Relaxed structures: GaAlP2

One point defect at a time was put into strained GaAlP2: P vacancy (next to 1 Al and 3 Ga); Ga vacancy; O interstitial. The perfect cell has 28 atoms. Its lattice was held, and the atoms relaxed.

A neutral P vacancy (next to 1 Al and 3 Ga) in GaAlP2 (R3m), under +4.5% of biaxial strain in the (0001) plane ({111} on the underlying cubic axes), 28-atom cell, spin-polarized, relaxed in PBEsol (Quantum ESPRESSO):
27
Lattice="6.046 -1.1635 6.1664 -2.0153 5.8177 6.1664 -4.0306 -4.6542 6.1664" pbc="T T T"
Al -0.181 -0.081 0.432
P -0.045 -2.296 5.28
P -1.997 1.127 5.288
P 2.002 1.137 5.442
Al -2.04 -1.171 6.09
Al 1.96 -1.239 6.12
Al -0.03 2.334 6.103
P 1.99 -1.215 8.496
P -2.039 -1.077 8.49
P 0.023 2.318 8.472
Ga 4.107 -0.079 8.996
Ga -2.03 3.576 8.994
Ga 0.024 0.024 9.212
Ga 2.068 -3.535 9.278
Ga -4.117 0.023 9.317
Ga 2.01 3.486 9.254
Ga -1.575 -3.22 9.355
P -0.04 -0.01 11.569
P 1.983 3.459 11.635
P 1.995 -3.586 11.686
P -4.139 0.042 11.708
Al 2.005 1.106 12.243
Al -2.059 1.2 12.232
Al 0.022 -2.318 12.318
P 2.015 1.114 14.623
P -1.955 1.162 14.626
P -0.027 -2.319 14.677

A neutral Ga vacancy in GaAlP2 (R3m), under +4.5% of biaxial strain in the (0001) plane ({111} on the underlying cubic axes), 28-atom cell, spin-polarized, relaxed in PBEsol (Quantum ESPRESSO):
{"group": "R3", "cell": {"a": 10.664, "c": 18.499}, "sites": [["Al", "3a", 0, 0, 0.2865], ["Al", "9b", 0.0472, 0.237, 0.9532], ["Al", "9b", 0.1466, 0.7134, 0.2896], ["Ga", "9b", 0.0415, 0.2337, 0.4531], ["Ga", "9b", 0.1423, 0.7114, 0.7861], ["P", "3a", 0, 0, 0.1586], ["P", "3a", 0, 0, 0.6654], ["P", "9b", 0.0475, 0.2376, 0.3247], ["P", "9b", 0.0518, 0.2569, 0.8261], ["P", "9b", 0.1405, 0.7094, 0.1601], ["P", "9b", 0.1422, 0.7134, 0.658]]}

A neutral O interstitial in GaAlP2 (R3m), under +4.5% of biaxial strain in the (0001) plane ({111} on the underlying cubic axes), 28-atom cell, relaxed in PBEsol (Quantum ESPRESSO):
29
Lattice="6.046 -1.1635 6.1664 -2.0153 5.8177 6.1664 -4.0306 -4.6542 6.1664" pbc="T T T"
P 0.008 -0.001 2.352
P 2.018 1.636 5.252
P -0.036 -2.388 5.423
P -1.986 1.183 5.388
O 2.02 0.202 5.935
Al -1.999 -1.133 6.097
Al -0.074 2.506 6.08
Al 2.019 -1.481 6.259
P -2.017 -1.081 8.449
P 0.015 2.339 8.448
P 2.016 -1.253 8.592
Ga -2.016 -3.399 9.113
Ga -4.054 0.033 9.19
Ga 0.022 0.017 9.182
Ga 4.025 0 9.189
Ga -1.999 3.472 9.223
Ga 2.005 3.492 9.213
Ga 2.01 -3.534 9.288
P 2.001 -3.453 11.638
P -4.091 0.12 11.558
P 0.031 0.143 11.552
P 2.066 3.449 11.581
Al 1.975 -5.761 12.328
Al 0.065 -2.126 12.254
Al -2.043 1.157 12.305
Al 2.074 1.177 12.286
P -0.016 -2.312 14.62
P -2.025 1.163 14.676
P 2.015 1.181 14.653
